Relaxed structures: Ga4Se3S

Sheets with different numbers of (100) layers were taken from layered Ga4Se3S, stacked as in the bulk. Indices refer to the conventional cell of the ordered crystal (Cm). On the hexagonal axes of the simpler crystal in which S and Se aren't told apart, (100) is of the type {0001}. Each sheet stands free in vacuum, and its atoms and in-plane lattice relaxed.

A sheet of Ga4Se3S (Cm), 1 layer, relaxed in rVV10:
8
Lattice="6.5571 0 0 0 3.7893 0 0 0 17.8752" pbc="T T F"
Se 1.091 1.895 6.481
S 4.372 0 6.657
Ga 6.529 0 7.683
Ga 3.304 1.895 7.686
Ga 6.555 0 10.159
Ga 3.284 1.895 10.165
Se 4.372 0 11.371
Se 1.094 1.895 11.36

A sheet of Ga4Se3S (Cm), 2 layers, relaxed in rVV10:
16
Lattice="6.5657 0 0 0 3.7941 0 0 0 25.815" pbc="T T F"
Se 1.092 1.897 6.474
S 4.378 0 6.644
Ga 6.535 0 7.671
Ga 3.311 1.897 7.673
Ga 6.56 0 10.148
Ga 3.292 1.897 10.152
Se 1.099 1.897 11.342
Se 4.375 0 11.364
Se 0.009 0 14.444
S 3.295 1.897 14.6
Ga 2.23 0 15.635
Ga 5.449 1.897 15.637
Ga 2.209 0 18.115
Ga 5.476 1.897 18.112
Se 0.014 0 19.305
Se 3.293 1.897 19.325

A sheet of Ga4Se3S (Cm), 4 layers, relaxed in r2SCAN+D3(BJ):
32
Lattice="6.4236 0 0 0 3.7117 0 0 0 41.6948" pbc="T T F"
Se 1.069 1.856 6.467
S 4.283 0 6.624
Ga 6.395 0 7.639
Ga 3.239 1.856 7.639
Ga 6.419 0 10.071
Ga 3.22 1.856 10.072
Se 1.075 1.856 11.237
Se 4.281 0 11.255
Se 0.008 0 14.467
S 3.222 1.856 14.607
Ga 2.182 0 15.625
Ga 5.329 1.856 15.63
Ga 2.162 0 18.058
Ga 5.354 1.856 18.06
Se 0.015 0 19.22
Se 3.218 1.856 19.245
Se 5.373 1.856 22.448
S 2.163 0 22.587
Ga 4.271 0 23.611
Ga 1.124 1.856 23.605
Ga 4.296 0 26.04
Ga 1.104 1.856 26.038
Se 2.159 0 27.226
Se 5.38 1.856 27.201
Se 4.314 0 30.434
S 1.104 1.856 30.579
Ga 0.063 0 31.597
Ga 3.214 1.856 31.6
Ga 0.041 0 34.031
Ga 3.24 1.856 34.03
Se 4.318 0 35.198
Se 1.103 1.856 35.215

A sheet of Ga4Se3S (Cm), 4 layers, relaxed in rVV10:
32
Lattice="6.574 0 0 0 3.799 0 0 0 41.6948" pbc="T T F"
Se 1.093 1.899 6.528
S 4.383 0 6.696
Ga 6.542 0 7.721
Ga 3.315 1.899 7.723
Ga 6.566 0 10.198
Ga 3.295 1.899 10.201
Se 4.378 0 11.411
Se 1.1 1.899 11.389
Se 0.007 0 14.459
S 3.297 1.899 14.607
Ga 2.234 0 15.639
Ga 5.452 1.899 15.645
Ga 2.214 0 18.115
Ga 5.477 1.899 18.118
Se 0.016 0 19.3
Se 3.29 1.899 19.331
Se 5.498 1.899 22.364
S 2.214 0 22.515
Ga 1.15 1.899 23.546
Ga 4.369 0 23.55
Ga 4.396 0 26.023
Ga 1.132 1.899 26.022
Se 2.209 0 27.237
Se 5.509 1.899 27.207
Se 4.417 0 30.277
S 1.132 1.899 30.433
Ga 0.066 0 31.465
Ga 3.29 1.899 31.466
Ga 0.045 0 33.944
Ga 3.317 1.899 33.941
Se 4.422 0 35.133
Se 1.131 1.899 35.152
